Crystal record: SrSc2ZrO6 (Pmc21)

This crystal was modelled from SrSc2TiO6 (Pmc21; itself made from GdScO3 by substitution) by replacing Ti by Zr.

How was it computed?
We optimised the atoms and lattice with plane-wave PBEsol, keeping the symmetry. We then ran r2SCAN on the result. For comparison we relaxed it with the machine-learned potential MACE-MPA-0.

Computing times, on virtual CPUs of a shared Intel Xeon (Granite Rapids) server
Method | k-points | One run
PBEsol | 4×6×5 | 1.8 min on 1 CPU
r2SCAN | 4×6×5 | 2.5 min on 1 CPU
MACE-MPA-0 | n/a | under 1 s on 1 CPU
One run is the wall time to compute the 20-atom cell from scratch, at fixed geometry with those k-points, plus any analysis of its bands, orbitals and charges, which differs between methods.

In PBEsol, the valence edge lies off the points of symmetry and was only roughly located, which at times puts the hole mass 10% or more off.

Where are the atoms?
Orthorhombic, Pmc21 (No. 26), with a = 8.067 Å, b = 5.332 Å, c = 5.595 Å
O 4c (0.342, 0.444, 0.310), 4c (0.244, 0.104, 0.665), 2a (0, 0.291, 0.030), 2b (1/2, 0.100, 0.939)
Sc 4c (0.259, 0.236, 0.010)
Zr 2b (1/2, 0.736, 0.082)
Sr 2a (0, 0.250, 0.479)

Sr has 4 O at 2.36 to 2.52 Å; Zr has 8 O at 2.10 to 2.38 Å; Sc has 6 O at 2.01 to 2.15 Å.

What is known of its stability?
At 0 K, MACE-MPA-0 finds no imaginary vibration in a supercell of 80 atoms.

What does the calculation predict?
Property | PBEsol | MACE-MPA-0 | r2SCAN
Band gap (eV) | 3.54 | n/a | 4.10
Formation energy (eV/atom) | −3.423 | −3.451 | n/a
Volume per atom (Å³) | 12.03 | 12.59 | n/a
Bulk modulus (GPa) | n/a | 156 | n/a
Harmonic-mean electron mass (m_e) | 1.440 | n/a | 1.513
Harmonic-mean hole mass (m_e) | 1.61 | n/a | 1.70

In PBEsol the gap is indirect.